Relaxed structures from a DFT study of Cl on P's site in AlP (F-43m)

They can include metastable forms and reference structures, such as a clean host or a free molecule. Learned potentials proposed many of the starting structures, and made any amorphous part.

A periodic cell (Al27ClP26, charge +2), relaxed in r2SCAN:
54
Lattice="-8.2175 0 8.2175 0 8.2175 8.2175 -8.2175 8.2175 0" pbc="T T T"
Al -2.739 5.478 2.754
Al -0.171 2.918 2.907
Al -5.325 8.066 2.889
P -4.108 4.106 4.106
P -6.874 6.841 4.114
P -9.593 9.559 4.117
Al -2.736 2.751 5.48
Al -10.955 5.484 5.476
Al -5.46 5.478 5.477
Al -0.01 5.479 5.482
Al -8.204 8.226 5.51
Al -2.734 8.198 5.479
Al -5.48 10.947 5.513
P -6.884 4.123 6.832
P -9.59 6.854 6.841
P -12.316 9.559 6.839
P -4.107 6.85 6.851
P -6.843 9.588 6.861
P -9.58 12.325 6.852
Al -5.316 2.908 8.051
Al -0.137 8.08 8.075
Al -8.21 5.517 8.22
Al -2.733 5.477 8.205
Al -10.922 8.226 8.227
Al -5.474 8.216 8.219
Al -2.773 10.95 8.218
Al -8.213 10.954 8.219
Al -5.484 13.663 8.225
P -9.601 4.124 9.546
P -12.317 6.841 9.556
P -6.845 6.862 9.586
Cl -15.061 9.537 9.577
P -9.571 9.589 9.588
P -4.118 9.591 9.585
P -12.312 12.336 9.622
P -6.845 12.315 9.587
P -9.587 15.061 9.614
Al -2.767 8.225 10.945
Al -8.207 13.664 10.947
Al -5.481 5.513 10.95
Al -8.213 8.217 10.956
Al -10.92 10.947 10.951
Al -5.477 10.954 10.956
P -9.58 6.85 12.323
P -12.315 9.618 12.334
P -6.848 9.59 12.314
P -15.027 12.338 12.339
P -9.59 12.337 12.326
P -12.32 15.07 12.327
Al -5.485 8.224 13.663
Al -8.213 10.951 13.657
P -9.592 9.622 15.056
P -12.322 12.337 15.059
P -15.034 15.061 15.061

A periodic cell (Al27ClP26), relaxed in r2SCAN:
54
Lattice="-8.2175 0 8.2175 0 8.2175 8.2175 -8.2175 8.2175 0" pbc="T T T"
Al -5.478 2.745 2.734
Al -0.097 2.871 2.865
Al -5.346 8.128 2.871
P -4.106 4.117 4.108
P -6.861 6.855 4.096
P -9.583 9.579 4.097
Al -5.472 5.487 5.486
Al -0.037 5.511 5.514
Al -2.666 8.143 5.547
Al -8.208 8.229 5.491
Al -10.953 10.954 5.48
P -6.869 4.105 6.838
P -9.591 6.856 6.841
P -12.337 9.577 6.847
P -6.841 9.6 6.845
P -9.589 12.305 6.844
P -4.146 6.845 6.867
Al -0.643 7.572 7.57
Al -5.351 2.872 8.115
Al -8.219 5.49 8.215
Al -2.698 5.511 8.18
Al -10.943 8.228 8.223
Al -5.492 8.214 8.215
Al -2.753 10.947 8.21
Al -8.226 10.95 8.206
Al -5.492 13.688 8.204
P -9.591 4.103 9.567
P -6.847 6.845 9.584
P -12.339 6.856 9.571
P -9.589 9.6 9.589
P -4.121 9.592 9.585
P -12.31 12.34 9.603
P -6.854 12.328 9.576
P -9.624 15.052 9.646
Cl -14.946 9.653 9.703
Al -8.218 8.215 10.938
Al -8.226 13.688 10.938
Al -10.947 5.487 10.958
Al -2.757 8.22 10.952
Al -10.95 10.952 10.97
Al -13.69 13.699 10.959
P -9.567 6.846 12.284
P -6.846 9.592 12.307
P -15.044 12.342 12.342
P -9.575 12.331 12.319
P -12.315 15.076 12.333
P -12.275 9.576 12.377
Al -5.48 8.219 13.671
Al -8.223 10.946 13.676
Al -13.679 10.954 13.702
Al -10.954 13.687 13.692
P -9.599 9.665 15.05
P -15.004 15.049 15.021
P -12.325 12.333 15.074

A periodic cell (Al27ClP26, atomic moments summing to 0.4 μB), relaxed in r2SCAN:
54
Lattice="-8.2175 0 8.2175 0 8.2175 8.2175 -8.2175 8.2175 0" pbc="T T T"
Al -5.475 2.738 2.737
Al -2.735 5.469 2.739
Al -0.09 2.839 2.872
Al -5.342 8.114 2.872
P -4.106 4.11 4.106
P -6.856 6.846 4.106
P -9.584 9.571 4.105
Al -10.954 5.479 5.476
Al -5.471 5.466 5.484
Al -0.029 5.485 5.479
Al -8.209 8.218 5.484
Al -2.713 8.171 5.503
Al -10.959 10.946 5.474
Al -5.474 10.954 5.48
P -9.585 6.854 6.845
P -12.325 9.571 6.841
P -6.851 9.599 6.841
P -9.595 12.315 6.838
P -6.864 4.103 6.855
P -4.136 6.853 6.854
Al -0.522 7.706 7.694
Al -5.33 2.85 8.112
Al -8.211 5.488 8.221
Al -2.732 5.489 8.185
Al -10.951 8.217 8.218
Al -5.494 8.218 8.21
Al -8.228 10.95 8.205
Al -2.759 10.959 8.221
Al -5.487 13.68 8.221
P -9.575 4.101 9.57
P -12.33 6.849 9.572
P -6.847 6.856 9.586
P -9.595 9.597 9.58
P -4.118 9.589 9.58
P -6.853 12.318 9.581
P -12.314 12.351 9.598
P -9.621 15.04 9.633
Cl -14.957 9.659 9.703
Al -8.223 8.217 10.938
Al -8.21 13.68 10.947
Al -5.475 5.489 10.957
Al -2.758 8.225 10.953
Al -10.956 10.954 10.957
P -9.581 6.851 12.296
P -6.851 9.59 12.311
P -15.051 12.347 12.335
P -9.584 12.333 12.319
P -12.32 15.077 12.33
P -12.296 9.592 12.354
Al -5.481 8.224 13.673
Al -8.21 10.959 13.672
P -9.618 9.658 15.03
P -15.02 15.037 15.025
P -12.328 12.337 15.066

A periodic cell (Al27ClP26, charge -2), relaxed in r2SCAN:
54
Lattice="-8.2175 0 8.2175 0 8.2175 8.2175 -8.2175 8.2175 0" pbc="T T T"
Al -5.475 2.739 2.735
Al -2.74 5.468 2.728
Al -0.051 2.83 2.864
Al -5.285 8.08 2.929
P -4.111 4.121 4.102
P -6.853 6.843 4.114
P -9.573 9.584 4.096
Al -2.754 2.717 5.467
Al -5.481 5.462 5.49
Al -0.059 5.522 5.507
Al -8.204 8.219 5.474
Al -2.657 8.108 5.564
P -9.584 6.859 6.846
P -12.34 9.582 6.842
P -6.853 9.611 6.834
P -9.6 12.295 6.83
P -6.861 4.097 6.866
P -4.173 6.854 6.864
Al -0.683 7.557 7.535
Al -5.32 2.854 8.136
Al -2.696 5.534 8.15
Al -8.204 5.478 8.225
Al -10.971 8.219 8.216
Al -5.512 8.222 8.209
Al -8.233 10.94 8.202
Al -2.748 10.963 8.215
Al -5.49 13.694 8.213
P -9.565 4.097 9.576
P -12.329 6.85 9.571
P -6.848 6.862 9.588
P -9.608 9.605 9.58
P -4.116 9.594 9.575
P -6.859 12.325 9.578
P -12.296 12.379 9.587
P -9.611 15.059 9.643
Cl -14.926 9.685 9.746
Al -8.223 8.222 10.924
Al -8.215 13.696 10.947
Al -2.75 8.228 10.954
Al -10.986 10.955 10.967
Al -13.69 13.694 10.96
P -9.574 6.85 12.259
P -6.857 9.597 12.313
P -9.579 12.335 12.311
P -15.058 12.366 12.348
P -12.314 15.084 12.332
P -12.254 9.572 12.397
Al -5.482 8.221 13.675
Al -13.678 10.954 13.675
Al -8.218 10.964 13.682
Al -10.957 13.687 13.693
P -9.603 9.68 15.044
P -15.015 15.052 15.03
P -12.332 12.339 15.072

A periodic cell (Al27ClP26, charge -1, atomic moments summing to 0.2 μB), relaxed in r2SCAN:
54
Lattice="-8.2175 0 8.2175 0 8.2175 8.2175 -8.2175 8.2175 0" pbc="T T T"
Al -5.479 2.751 2.737
Al -0.07 2.845 2.866
Al -5.316 8.115 2.903
P -4.109 4.127 4.106
P -6.857 6.854 4.104
P -9.582 9.588 4.099
Al -2.747 2.73 5.474
Al -10.955 5.479 5.48
Al -5.481 5.479 5.492
Al -0.051 5.524 5.515
Al -8.209 8.23 5.48
Al -2.654 8.129 5.565
P -9.587 6.867 6.846
P -12.337 9.585 6.848
P -6.851 9.61 6.84
P -9.601 12.307 6.836
P -6.865 4.107 6.857
P -4.161 6.854 6.867
Al -0.669 7.565 7.549
Al -5.341 2.857 8.134
Al -8.214 5.49 8.222
Al -2.699 5.53 8.167
Al -10.96 8.227 8.222
Al -5.503 8.224 8.212
Al -8.235 10.955 8.202
Al -2.748 10.962 8.215
Al -5.493 13.698 8.209
P -9.575 4.104 9.576
P -12.338 6.858 9.576
P -6.849 6.861 9.587
P -9.601 9.609 9.584
P -4.12 9.599 9.583
P -6.859 12.333 9.577
P -12.304 12.365 9.595
P -9.618 15.063 9.646
Cl -14.946 9.678 9.716
Al -8.226 8.224 10.931
Al -8.224 13.699 10.943
Al -10.948 5.482 10.951
Al -2.753 8.229 10.956
Al -10.968 10.959 10.97
Al -13.691 13.702 10.96
P -9.57 6.853 12.273
P -6.853 9.599 12.311
P -9.579 12.339 12.32
P -15.054 12.362 12.346
P -12.318 15.086 12.335
P -12.261 9.578 12.395
Al -5.482 8.227 13.678
Al -13.683 10.959 13.69
Al -8.221 10.962 13.684
P -15.011 15.059 15.029
P -9.597 9.681 15.053
P -12.33 12.34 15.074

A periodic cell (Al27ClP26, charge +1, atomic moments summing to 0.2 μB), relaxed in r2SCAN:
54
Lattice="-8.2175 0 8.2175 0 8.2175 8.2175 -8.2175 8.2175 0" pbc="T T T"
Al -2.74 5.466 2.746
Al -0.169 2.892 2.888
Al -5.332 8.055 2.881
P -4.112 4.099 4.102
P -6.874 6.831 4.115
P -9.597 9.563 4.106
Al -2.742 2.734 5.472
Al -5.466 5.466 5.476
Al -0.017 5.466 5.467
Al -8.219 8.22 5.491
Al -2.741 8.187 5.472
Al -5.484 10.948 5.495
P -6.887 4.117 6.826
P -4.117 6.845 6.847
P -9.599 6.852 6.833
P -12.327 9.562 6.833
P -6.851 9.583 6.848
P -9.592 12.319 6.84
Al -5.322 2.893 8.047
Al -0.152 8.063 8.063
Al -8.226 5.498 8.206
Al -2.746 5.467 8.199
Al -10.943 8.22 8.213
Al -5.483 8.211 8.212
Al -8.226 10.948 8.207
Al -2.768 10.95 8.209
Al -5.489 13.669 8.214
P -9.605 4.119 9.543
P -12.319 6.831 9.556
P -6.852 6.847 9.579
Cl -15.068 9.5 9.58
P -9.586 9.584 9.58
P -4.119 9.585 9.577
P -12.32 12.332 9.61
P -6.853 12.312 9.579
P -9.6 15.052 9.601
Al -8.221 8.212 10.946
Al -2.762 8.219 10.945
Al -10.939 10.947 10.948
Al -8.216 13.669 10.943
Al -5.481 5.494 10.951
Al -5.479 10.948 10.951
P -9.585 6.845 12.312
P -12.319 9.608 12.334
P -6.855 9.585 12.31
P -15.041 12.33 12.329
P -9.595 12.332 12.315
P -12.326 15.067 12.323
Al -5.487 8.219 13.667
Al -8.223 10.952 13.66
Al -10.962 13.692 13.687
P -9.603 9.614 15.042
P -15.05 15.052 15.045
P -12.332 12.331 15.056

A periodic cell (Al27ClP26), relaxed in r2SCAN:
54
Lattice="-8.2175 0 8.2175 0 8.2175 8.2175 -8.2175 8.2175 0" pbc="T T T"
Al -0.202 0.356 0.332
Al -0.223 2.374 2.351
P -6.806 6.896 4.04
P -4.084 4.124 4.074
P -9.643 9.532 4.078
Al -2.674 2.76 5.407
Al -5.441 5.502 5.438
Al -8.214 8.231 5.43
Al -8.19 2.749 5.46
P -6.786 4.106 6.835
P -9.555 6.83 6.79
P -4.079 6.865 6.82
P -12.211 9.571 6.752
P -6.849 9.588 6.805
P -9.551 12.34 6.814
Al -5.115 2.927 8.012
Al -8.201 5.472 8.185
Al -2.668 5.526 8.178
Al -10.887 8.208 8.185
Al -5.473 8.225 8.181
Al -8.194 10.965 8.188
P -9.619 4.115 9.485
P -12.216 6.779 9.545
P -6.838 6.846 9.546
Cl -14.122 9.582 9.531
P -4.112 9.599 9.547
P -9.552 9.593 9.564
P -6.84 12.345 9.567
P -12.213 12.408 9.59
P -9.635 15.078 9.619
Al -10.872 5.439 10.94
Al -5.541 5.414 10.932
Al -8.185 8.217 10.935
Al -10.882 10.972 10.945
Al -5.462 10.967 10.924
Al -8.207 13.721 10.916
Al -2.838 8.172 10.977
Al -13.354 8.065 11.086
P -15.184 12.165 12.131
P -9.54 6.847 12.309
P -6.831 9.608 12.304
P -9.545 12.367 12.324
P -12.437 15.029 12.336
P -12.212 9.614 12.374
Al -13.753 10.966 13.599
Al -10.869 8.214 13.714
Al -5.532 8.222 13.733
Al -16.366 13.692 13.67
Al -10.985 13.705 13.663
P -9.603 9.664 15.033
P -12.428 12.377 14.988
P -15.166 15.228 15.192
Al -11.036 11.016 16.343
Al -13.748 13.763 16.401

A periodic cell (Al27ClP26), relaxed in r2SCAN:
54
Lattice="-8.2175 0 8.2175 0 8.2175 8.2175 -8.2175 8.2175 0" pbc="T T T"
Al -2.745 0.01 2.741
Al -5.466 2.737 2.746
Al -2.73 5.472 2.754
Al -0.161 2.906 2.891
Al -5.304 8.039 2.907
P -4.098 4.106 4.113
P -6.864 6.834 4.134
P -9.581 9.581 4.105
Al -5.471 0.011 5.467
Al -10.955 5.476 5.477
Al -5.452 5.47 5.487
Al -0.015 5.472 5.472
Al -8.22 8.23 5.49
Al -2.734 8.185 5.478
Al -10.952 10.946 5.481
Al -5.474 10.965 5.496
P -6.88 4.127 6.832
P -9.597 6.865 6.834
P -9.59 12.326 6.845
P -4.114 6.855 6.86
P -12.328 9.58 6.85
P -6.845 9.593 6.853
Al -5.326 2.897 8.066
Al -0.148 8.065 8.066
Al -8.228 5.498 8.202
Al -2.742 5.474 8.206
Al -10.944 8.229 8.213
Al -5.475 8.222 8.224
Al -8.224 10.956 8.211
Al -5.48 13.686 8.217
P -9.598 4.132 9.548
P -12.304 6.834 9.564
P -6.846 6.848 9.587
Cl -15.059 9.473 9.58
P -9.584 9.594 9.585
P -4.104 9.595 9.586
P -12.314 12.343 9.615
P -6.844 12.322 9.587
P -9.599 15.059 9.602
Al -8.215 8.222 10.952
Al -10.941 10.961 10.959
Al -13.681 13.712 10.968
Al -8.212 13.688 10.953
P -9.573 6.852 12.314
P -6.847 9.592 12.322
P -15.036 12.343 12.337
P -9.585 12.342 12.317
P -12.313 15.081 12.335
P -12.305 9.617 12.351
Al -8.221 10.966 13.673
P -9.602 9.62 15.039
P -15.047 15.058 15.045
P -12.329 12.341 15.066
Al -10.969 10.965 16.426

A periodic cell (Al64ClP63, charge +2), relaxed in r2SCAN:
128
Lattice="-10.9567 0 10.9567 0 10.9567 10.9567 -10.9567 10.9567 0" pbc="T T T"
Al -8.216 5.468 2.745
Al -2.759 5.497 2.753
Al -5.466 8.204 2.753
Al -0.183 2.921 2.92
Al -8.063 10.799 2.896
P -4.113 4.111 4.11
P -6.851 6.848 4.11
P -9.61 9.578 4.119
P -12.342 12.305 4.123
Al -2.759 2.753 5.499
Al -5.479 5.482 5.483
Al -0.014 5.497 5.498
Al -13.698 8.22 5.479
Al -8.207 8.204 5.496
Al -2.744 8.216 5.484
Al -5.466 10.945 5.496
Al -10.95 10.963 5.512
Al -8.223 13.69 5.513
P -6.852 4.111 6.847
P -4.111 6.849 6.85
P -9.597 6.85 6.849
P -12.329 9.59 6.848
P -6.851 9.59 6.853
P -15.069 12.32 6.85
P -9.588 12.329 6.865
P -12.328 15.068 6.854
Al -5.465 2.753 8.203
Al -13.699 5.481 8.216
Al -8.208 5.495 8.204
Al -2.744 5.483 8.219
Al -16.437 8.219 8.218
Al -10.957 8.225 8.223
Al -5.477 8.216 8.217
Al -0.015 8.205 8.206
Al -2.755 10.945 8.206
Al -13.692 10.959 8.224
Al -8.215 10.955 8.23
Al -10.962 13.7 8.231
Al -5.485 13.695 8.222
Al -8.221 16.432 8.224
P -9.616 4.122 9.575
P -12.331 6.853 9.585
P -6.852 6.853 9.59
P -15.068 9.59 9.587
P -9.59 9.591 9.589
P -4.114 9.591 9.589
P -17.795 12.303 9.575
P -12.327 12.328 9.591
P -6.85 12.33 9.59
P -15.065 15.067 9.59
P -9.588 15.066 9.59
P -12.327 17.804 9.591
Al -8.046 2.914 10.781
Al -0.15 10.807 10.807
Al -5.465 5.495 10.946
Al -2.755 8.205 10.946
Al -10.954 5.515 10.962
Al -13.694 8.225 10.959
Al -8.216 8.231 10.955
Al -16.405 10.963 10.966
Al -10.956 10.96 10.961
Al -5.49 10.956 10.955
Al -13.687 13.701 10.956
Al -8.222 13.694 10.961
Al -2.775 13.691 10.96
Al -10.961 16.425 10.955
Al -5.486 16.432 10.959
Al -8.226 19.143 10.964
P -12.343 4.123 12.301
P -15.069 6.851 12.319
P -9.59 6.866 12.327
P -17.797 9.578 12.306
P -12.328 9.591 12.327
P -6.851 9.592 12.328
Cl -20.543 12.289 12.318
P -15.051 12.329 12.329
P -9.59 12.329 12.328
P -4.126 12.33 12.327
P -12.327 15.067 12.329
P -6.852 15.067 12.326
P -15.067 17.808 12.334
P -9.588 17.79 12.329
P -12.335 20.537 12.348
P -17.796 15.077 12.352
Al -8.225 5.513 13.691
Al -10.963 8.23 13.701
Al -5.485 8.224 13.695
Al -13.687 10.954 13.702
Al -8.222 10.96 13.695
Al -2.773 10.963 13.688
Al -16.405 13.69 13.693
Al -10.957 13.694 13.695
Al -5.492 13.701 13.701
Al -13.693 16.432 13.695
Al -10.952 19.144 13.691
P -12.328 6.853 15.067
P -15.066 9.59 15.067
P -9.589 9.591 15.065
P -17.798 12.349 15.075
P -12.328 12.33 15.066
P -6.852 12.329 15.065
P -20.521 15.079 15.079
P -15.067 15.069 15.067
P -9.592 15.067 15.065
P -17.805 17.809 15.068
P -12.329 17.807 15.066
P -15.068 20.546 15.066
Al -8.221 8.224 16.431
Al -10.962 10.955 16.425
Al -5.486 10.96 16.43
Al -13.695 13.695 16.431
Al -8.217 13.702 16.425
Al -16.437 16.437 16.436
Al -10.958 16.433 16.431
P -12.328 9.591 17.804
P -15.067 12.335 17.806
P -9.59 12.329 17.789
P -17.805 15.069 17.807
P -12.331 15.07 17.803
P -20.538 17.809 17.808
P -15.068 17.809 17.804
P -17.806 20.546 17.804
Al -8.227 10.962 19.142
Al -10.956 13.691 19.141
P -12.335 12.35 20.537
P -15.069 15.07 20.542
P -17.806 17.807 20.544
P -20.523 20.536 20.536

A periodic cell (Al64ClP63), relaxed in r2SCAN:
128
Lattice="-10.9567 0 10.9567 0 10.9567 10.9567 -10.9567 10.9567 0" pbc="T T T"
Al -5.476 8.213 2.747
Al -2.74 5.473 2.75
Al -0.116 2.872 2.881
Al -8.099 10.863 2.858
P -4.113 4.107 4.109
P -6.849 6.846 4.108
P -9.601 9.59 4.102
P -12.327 12.306 4.11
Al -2.741 2.745 5.477
Al -5.473 5.481 5.484
Al -8.21 8.213 5.481
Al -10.955 10.954 5.498
Al -5.456 10.951 5.501
Al -8.209 13.694 5.51
Al -10.953 16.44 5.491
P -6.848 4.107 6.843
P -9.588 6.843 6.846
P -6.848 9.585 6.845
P -15.071 12.326 6.843
P -12.323 15.06 6.841
P -4.102 6.848 6.855
P -12.328 9.583 6.852
P -9.586 12.323 6.858
Al -5.48 2.744 8.216
Al -8.206 5.473 8.216
Al -10.952 8.215 8.22
Al -5.486 8.212 8.225
Al -0.031 8.242 8.249
Al -8.211 10.95 8.226
Al -13.697 10.961 8.217
Al -10.958 13.7 8.225
Al -5.466 13.678 8.214
Al -13.692 16.416 8.222
Al -2.694 10.907 8.261
P -9.604 4.104 9.584
P -12.328 6.846 9.586
P -6.85 6.837 9.592
P -15.062 9.584 9.585
P -9.586 9.585 9.591
P -4.135 9.581 9.594
P -17.804 12.306 9.585
P -12.325 12.325 9.588
P -6.847 12.325 9.587
P -15.073 15.059 9.59
P -9.581 15.065 9.585
P -12.329 17.778 9.585
Al -0.615 10.334 10.342
Al -8.075 2.873 10.84
Al -2.706 8.243 10.927
Al -10.967 16.418 10.946
Al -8.223 19.153 10.95
Al -10.955 5.489 10.958
Al -13.694 8.215 10.962
Al -8.21 8.218 10.957
Al -5.493 10.941 10.953
Al -16.417 10.954 10.959
Al -10.953 10.957 10.961
Al -13.69 13.7 10.955
Al -8.217 13.692 10.952
Al -2.76 13.687 10.955
Al -16.423 16.44 10.961
Al -5.486 16.426 10.955
P -12.328 4.104 12.31
P -15.068 6.843 12.326
P -9.585 6.848 12.328
P -17.812 9.59 12.312
P -12.323 9.585 12.327
P -6.848 9.58 12.333
P -15.056 12.323 12.327
P -9.584 12.326 12.33
P -4.121 12.321 12.325
P -12.329 15.065 12.332
P -6.853 15.063 12.327
P -15.057 17.813 12.308
P -9.593 17.794 12.32
Cl -20.423 12.417 12.448
P -17.789 15.074 12.355
P -12.356 20.525 12.395
Al -8.209 5.5 13.704
Al -10.956 8.218 13.704
Al -13.688 10.949 13.703
Al -8.215 10.947 13.699
Al -2.764 10.95 13.698
Al -16.404 13.694 13.705
Al -10.962 13.692 13.696
Al -5.485 13.695 13.696
Al -13.704 16.439 13.688
Al -8.22 16.431 13.694
Al -16.429 19.162 13.691
Al -10.963 19.153 13.69
P -12.321 6.837 15.064
P -15.069 9.585 15.065
P -9.58 9.58 15.065
P -17.785 12.342 15.086
P -12.327 12.325 15.067
P -6.852 12.329 15.061
P -20.515 15.074 15.081
P -15.054 15.066 15.075
P -9.587 15.062 15.06
P -17.796 17.806 15.074
P -12.327 17.798 15.065
P -15.074 20.542 15.069
Al -13.689 8.212 16.428
Al -10.96 10.941 16.42
Al -5.488 10.952 16.425
Al -13.7 13.677 16.448
Al -8.217 13.695 16.428
Al -16.43 16.431 16.44
Al -10.959 16.426 16.427
Al -19.178 19.162 16.441
Al -13.695 19.174 16.427
P -12.32 9.581 17.777
P -15.045 12.297 17.827
P -9.588 12.321 17.791
P -17.795 15.066 17.817
P -12.324 15.064 17.798
P -20.561 17.812 17.813
P -15.06 17.807 17.81
P -17.801 20.542 17.796
Al -8.215 10.95 19.148
Al -10.959 13.687 19.152
Al -19.182 16.439 19.166
Al -13.694 16.422 19.175
Al -16.443 19.174 19.175
P -12.344 12.394 20.526
P -15.071 15.064 20.546
P -17.804 17.798 20.544
P -20.476 20.524 20.513

A periodic cell (Al64ClP63, charge +1, atomic moments summing to 0.1 μB), relaxed in r2SCAN:
128
Lattice="-10.9567 0 10.9567 0 10.9567 10.9567 -10.9567 10.9567 0" pbc="T T T"
Al -5.481 5.476 0.004
Al -5.487 2.746 2.747
Al -8.211 5.468 2.745
Al -2.747 5.485 2.749
Al -5.473 8.209 2.75
Al -0.195 2.926 2.933
Al -8.068 10.798 2.888
P -4.106 4.109 4.108
P -6.847 6.847 4.11
P -9.613 9.58 4.115
P -12.34 12.295 4.123
Al -8.21 2.747 5.469
Al -2.745 2.748 5.485
Al -10.953 5.476 5.476
Al -5.478 5.474 5.479
Al -0.01 5.484 5.485
Al -13.696 8.223 5.477
Al -8.207 8.209 5.485
Al -2.739 8.212 5.479
Al -5.472 10.943 5.486
Al -10.956 10.955 5.511
Al -8.219 13.693 5.511
P -4.107 6.843 6.849
P -9.589 6.852 6.847
P -6.848 9.586 6.848
P -15.066 12.327 6.847
P -12.326 15.065 6.844
P -6.848 4.11 6.85
P -12.33 9.586 6.853
P -9.588 12.326 6.863
Al -5.473 2.748 8.211
Al -13.698 5.482 8.216
Al -8.208 5.485 8.21
Al -16.437 8.222 8.217
Al -10.955 8.221 8.222
Al -5.477 8.212 8.217
Al -0.01 8.21 8.212
Al -2.747 10.944 8.21
Al -13.694 10.962 8.22
Al -8.211 10.95 8.227
Al -10.965 13.703 8.227
Al -5.482 13.693 8.221
Al -13.694 16.429 8.22
Al -8.222 16.432 8.219
P -9.616 4.12 9.574
P -6.849 6.846 9.588
P -12.33 6.852 9.585
P -15.061 9.586 9.584
P -9.588 9.589 9.588
P -4.107 9.586 9.586
P -17.792 12.295 9.572
P -12.325 12.326 9.589
P -6.848 12.328 9.589
P -15.07 15.066 9.588
P -9.586 15.066 9.587
P -12.327 17.806 9.587
Al -8.023 2.926 10.762
Al -0.151 10.797 10.806
Al -5.472 5.484 10.947
Al -2.745 8.21 10.947
Al -13.687 13.703 10.949
Al -10.964 16.424 10.95
Al -10.956 5.508 10.957
Al -13.692 8.222 10.959
Al -8.211 8.226 10.95
Al -5.486 10.949 10.951
Al -16.404 10.955 10.957
Al -10.956 10.957 10.957
Al -8.219 13.695 10.958
Al -2.771 13.692 10.957
Al -8.218 19.14 10.956
P -12.34 4.121 12.296
P -15.067 6.851 12.324
P -9.588 6.863 12.326
P -17.799 9.58 12.299
P -12.326 9.589 12.326
P -6.849 9.589 12.326
Cl -20.544 12.273 12.326
P -15.051 12.327 12.325
P -9.587 12.327 12.326
P -4.124 12.326 12.327
P -12.327 15.066 12.327
P -6.849 15.066 12.325
P -15.065 17.807 12.327
P -9.588 17.789 12.325
P -17.794 15.076 12.355
P -12.332 20.536 12.354
Al -8.219 5.508 13.695
Al -10.964 8.226 13.702
Al -5.483 8.221 13.693
Al -13.688 10.95 13.702
Al -8.218 10.957 13.695
Al -2.771 10.955 13.695
Al -16.404 13.693 13.695
Al -10.956 13.695 13.694
Al -13.694 16.433 13.692
Al -10.956 19.14 13.696
P -12.326 6.846 15.065
P -15.066 9.586 15.066
P -9.587 9.59 15.064
P -17.803 12.349 15.069
P -12.326 12.328 15.065
P -6.85 12.327 15.063
P -20.516 15.076 15.077
P -15.064 15.07 15.068
P -9.589 15.065 15.064
P -17.803 17.809 15.066
P -12.331 17.801 15.07
P -15.072 20.543 15.067
Al -8.22 8.221 16.43
Al -10.963 10.949 16.426
Al -5.482 10.962 16.431
Al -13.694 13.693 16.431
Al -16.436 16.438 16.434
P -12.327 9.586 17.805
P -15.067 12.329 17.804
P -9.586 12.326 17.788
P -17.802 15.07 17.807
P -12.33 15.07 17.802
P -20.543 17.808 17.805
P -15.067 17.81 17.803
P -17.803 20.543 17.798
Al -8.219 10.954 19.142
Al -10.956 13.693 19.141
P -12.33 12.35 20.539
P -15.068 15.07 20.54
P -17.801 17.802 20.539
P -20.518 20.537 20.537

A periodic cell (Al27ClP26), relaxed in r2SCAN:
54
Lattice="-8.2175 0 8.2175 0 8.2175 8.2175 -8.2175 8.2175 0" pbc="T T T"
Al -2.653 2.748 0.111
Al -5.442 5.528 0.095
Al -5.465 2.745 2.757
Al -8.204 5.482 2.775
Al -10.935 8.225 2.776
Al -5.862 8.602 2.979
Al -7.858 10.594 3.038
P -4.087 4.123 4.107
P -6.898 6.851 4.182
P -9.588 9.525 4.212
Al -5.457 5.515 5.45
Al -2.77 8.202 5.44
Al -8.228 13.652 5.449
Al -10.915 10.967 5.458
Al -10.946 5.478 5.553
Al -8.259 8.158 5.607
Al -5.417 11.007 5.597
P -6.873 4.176 6.792
P -12.245 9.56 6.783
P -4.105 6.859 6.867
P -6.84 9.591 6.891
P -9.581 12.328 6.873
P -9.606 6.799 6.995
Al -5.292 2.912 7.905
Al -0.142 8.036 7.929
Al -10.947 13.705 8.23
Al -8.225 5.395 8.333
Al -11.015 8.188 8.316
Al -5.471 8.22 8.256
Al -8.21 10.957 8.254
Cl -14.933 9.474 8.704
P -6.837 6.834 9.617
P -9.593 9.587 9.61
P -4.087 9.584 9.623
P -12.343 12.306 9.581
P -6.844 12.342 9.618
P -9.546 15.096 9.594
P -12.473 6.994 9.741
P -9.407 3.931 9.768
Al -10.951 5.468 10.91
Al -8.221 8.204 10.969
Al -10.954 10.95 10.979
Al -13.693 13.686 10.988
P -9.597 6.829 12.318
P -6.842 9.583 12.326
P -9.604 12.344 12.344
P -12.294 15.043 12.34
P -12.319 9.652 12.387
P -14.994 12.337 12.411
Al -8.219 10.95 13.675
Al -13.688 16.418 13.678
P -9.644 9.601 15.018
P -15.039 14.972 15.004
P -12.264 12.349 15.201

A periodic cell (Al27ClP26, charge +2), relaxed in HSE06:
54
Lattice="-8.2175 0 8.2175 0 8.2175 8.2175 -8.2175 8.2175 0" pbc="T T T"
Al -2.739 5.478 2.754
Al -0.171 2.918 2.907
Al -5.325 8.066 2.889
P -4.108 4.106 4.106
P -6.874 6.841 4.114
P -9.593 9.559 4.117
Al -2.736 2.751 5.48
Al -10.955 5.484 5.476
Al -5.46 5.478 5.477
Al -0.01 5.479 5.482
Al -8.204 8.226 5.51
Al -2.734 8.198 5.479
Al -5.48 10.947 5.513
P -6.884 4.123 6.832
P -9.59 6.854 6.841
P -12.316 9.559 6.839
P -4.107 6.85 6.851
P -6.843 9.588 6.861
P -9.58 12.325 6.852
Al -5.316 2.908 8.051
Al -0.137 8.08 8.075
Al -8.21 5.517 8.22
Al -2.733 5.477 8.205
Al -10.922 8.226 8.227
Al -5.474 8.216 8.219
Al -2.773 10.95 8.218
Al -8.213 10.954 8.219
Al -5.484 13.663 8.225
P -9.601 4.124 9.546
P -12.317 6.841 9.556
P -6.845 6.862 9.586
Cl -15.061 9.537 9.577
P -9.571 9.589 9.588
P -4.118 9.591 9.585
P -12.312 12.336 9.622
P -6.845 12.315 9.587
P -9.587 15.061 9.614
Al -2.767 8.225 10.945
Al -8.207 13.664 10.947
Al -5.481 5.513 10.95
Al -8.213 8.217 10.956
Al -10.92 10.947 10.951
Al -5.477 10.954 10.956
P -9.58 6.85 12.323
P -12.315 9.618 12.334
P -6.848 9.59 12.314
P -15.027 12.338 12.339
P -9.59 12.337 12.326
P -12.32 15.07 12.327
Al -5.485 8.224 13.663
Al -8.213 10.951 13.657
P -9.592 9.622 15.056
P -12.322 12.337 15.059
P -15.034 15.061 15.061
